Relaxed structures: V10Ge3Si3

In V10Ge3Si3, every Ge atom was replaced by Sn or Pb. Each began in the structure of V10Ge3Si3, and the atoms and the lattice relaxed within its symmetry.

V10Ge3Si3 (P-62m), relaxed in r2SCAN (VASP):
{"group": "P-62m", "cell": {"a": 7.165, "c": 4.849}, "sites": [["Ge", "3g", 0, 0.5944, 0.5], ["Si", "3f", 0, 0.3839, 0], ["V", "3f", 0, 0.7389, 0], ["V", "3g", 0, 0.2181, 0.5], ["V", "4h", "1/3", "2/3", 0.2412]]}

V10Ge3Si3 (P-62m), relaxed in PBEsol (VASP):
{"group": "P-62m", "cell": {"a": 7.124, "c": 4.829}, "sites": [["Ge", "3g", 0, 0.5958, 0.5], ["Si", "3f", 0, 0.3848, 0], ["V", "3f", 0, 0.7405, 0], ["V", "3g", 0, 0.2207, 0.5], ["V", "4h", "1/3", "2/3", 0.2416]]}

V10Sn3Si3 (P-62m), relaxed in PBEsol (VASP):
{"group": "P-62m", "cell": {"a": 7.368, "c": 4.997}, "sites": [["Si", "3f", 0, 0.3781, 0], ["Sn", "3g", 0, 0.5855, 0.5], ["V", "3f", 0, 0.7382, 0], ["V", "3g", 0, 0.2031, 0.5], ["V", "4h", "1/3", "2/3", 0.2229]]}

V10Pb3Si3 (P-62m), unstable to distortion according to a learned potential, relaxed in PBEsol (VASP):
{"group": "P-62m", "cell": {"a": 7.431, "c": 5.09}, "sites": [["Pb", "3g", 0, 0.5817, 0.5], ["Si", "3f", 0, 0.3734, 0], ["V", "3f", 0, 0.7373, 0], ["V", "3g", 0, 0.1961, 0.5], ["V", "4h", "1/3", "2/3", 0.2147]]}

V10Sn3Si3 (P-62m), held on the lattice of V10Ge3Si3, relaxed in r2SCAN (VASP):
{"group": "P-62m", "cell": {"a": 7.164, "c": 4.849}, "sites": [["Si", "3f", 0, 0.3812, 0], ["Sn", "3g", 0, 0.5854, 0.5], ["V", "3f", 0, 0.7455, 0], ["V", "3g", 0, 0.2062, 0.5], ["V", "4h", "1/3", "2/3", 0.2252]]}

V10Sn3Si3 (P-62m), held on the lattice of V10Ge3Si3, relaxed in PBEsol (VASP):
{"group": "P-62m", "cell": {"a": 7.124, "c": 4.829}, "sites": [["Si", "3f", 0, 0.381, 0], ["Sn", "3g", 0, 0.5859, 0.5], ["V", "3f", 0, 0.7462, 0], ["V", "3g", 0, 0.2065, 0.5], ["V", "4h", "1/3", "2/3", 0.2249]]}
